Relaxed structures: GaAl4P4As

In GaAl4P4As, every Ga atom was replaced by B or In. Each began in the structure of GaAl4P4As, and the atoms and the lattice relaxed within its symmetry.

GaAl4P4As (I-4), relaxed in r2SCAN (VASP):
{"group": "I-4", "cell": {"a": 8.71, "c": 5.508}, "sites": [["Al", "8g", 0.1024, 0.7957, 0.2431], ["As", "2b", 0, 0, 0.5], ["Ga", "2d", 0, 0.5, 0.75], ["P", "8g", 0.0997, 0.3015, 0]]}

GaAl4P4As (I-4), relaxed in PBEsol+D3(BJ) (GPAW):
{"group": "I-4", "cell": {"a": 8.655, "c": 5.474}, "sites": [["Al", "8g", 0.1024, 0.7958, 0.2426], ["As", "2b", 0, 0, 0.5], ["Ga", "2d", 0, 0.5, 0.75], ["P", "8g", 0.1001, 0.3011, 0.0009]]}

BAl4P4As (I-4), relaxed in PBEsol (VASP):
{"group": "I-4", "cell": {"a": 8.384, "c": 5.337}, "sites": [["Al", "8g", 0.106, 0.7864, 0.2437], ["As", "2b", 0, 0, 0.5], ["B", "2d", 0, 0.5, 0.75], ["P", "8g", 0.0852, 0.3223, 0.964]]}

BAl4P4As (I-4), relaxed in PBEsol+D3(BJ) (GPAW):
{"group": "I-4", "cell": {"a": 8.322, "c": 5.3}, "sites": [["Al", "8g", 0.106, 0.7862, 0.2435], ["As", "2b", 0, 0, 0.5], ["B", "2d", 0, 0.5, 0.75], ["P", "8g", 0.0852, 0.3223, 0.9636]]}

BAl4P4As (I-4), relaxed in HSE06 (VASP):
{"group": "I-4", "cell": {"a": 8.387, "c": 5.333}, "sites": [["Al", "8g", 0.1057, 0.7871, 0.2442], ["As", "2b", 0, 0, 0.5], ["B", "2d", 0, 0.5, 0.75], ["P", "8g", 0.0857, 0.3218, 0.9652]]}

InAl4P4As (I-4), relaxed in PBEsol (VASP):
{"group": "I-4", "cell": {"a": 8.831, "c": 5.593}, "sites": [["Al", "8g", 0.1019, 0.7992, 0.2419], ["As", "2b", 0, 0, 0.5], ["In", "2d", 0, 0.5, 0.75], ["P", "8g", 0.1056, 0.2923, 0.0165]]}

InAl4P4As (I-4), relaxed in PBEsol+D3(BJ) (GPAW):
{"group": "I-4", "cell": {"a": 8.762, "c": 5.549}, "sites": [["Al", "8g", 0.102, 0.7993, 0.242], ["As", "2b", 0, 0, 0.5], ["In", "2d", 0, 0.5, 0.75], ["P", "8g", 0.1054, 0.2926, 0.0162]]}

InAl4P4As (I-4), relaxed in HSE06 (VASP):
{"group": "I-4", "cell": {"a": 8.835, "c": 5.595}, "sites": [["Al", "8g", 0.1017, 0.7994, 0.2421], ["As", "2b", 0, 0, 0.5], ["In", "2d", 0, 0.5, 0.75], ["P", "8g", 0.1057, 0.292, 0.0167]]}

InAl4P4As (I-4), held on the lattice of GaAl4P4As, relaxed in r2SCAN (VASP):
{"group": "I-4", "cell": {"a": 8.71, "c": 5.508}, "sites": [["Al", "8g", 0.1018, 0.7996, 0.2422], ["As", "2b", 0, 0, 0.5], ["In", "2d", 0, 0.5, 0.75], ["P", "8g", 0.1059, 0.2917, 0.0175]]}

InAl4P4As (I-4), held on the lattice of GaAl4P4As, relaxed in PBEsol (VASP):
{"group": "I-4", "cell": {"a": 8.705, "c": 5.506}, "sites": [["Al", "8g", 0.1021, 0.7995, 0.2419], ["As", "2b", 0, 0, 0.5], ["In", "2d", 0, 0.5, 0.75], ["P", "8g", 0.1056, 0.2924, 0.017]]}

InAl4P4As (I-4), held on the lattice of GaAl4P4As, relaxed in PBEsol+D3(BJ) (GPAW):
{"group": "I-4", "cell": {"a": 8.655, "c": 5.474}, "sites": [["Al", "8g", 0.1021, 0.7996, 0.242], ["As", "2b", 0, 0, 0.5], ["In", "2d", 0, 0.5, 0.75], ["P", "8g", 0.1055, 0.2926, 0.0168]]}

InAl4P4As (I-4), held on the lattice of GaAl4P4As, relaxed in HSE06 (VASP):
{"group": "I-4", "cell": {"a": 8.709, "c": 5.508}, "sites": [["Al", "8g", 0.1019, 0.7996, 0.2421], ["As", "2b", 0, 0, 0.5], ["In", "2d", 0, 0.5, 0.75], ["P", "8g", 0.1058, 0.292, 0.0172]]}
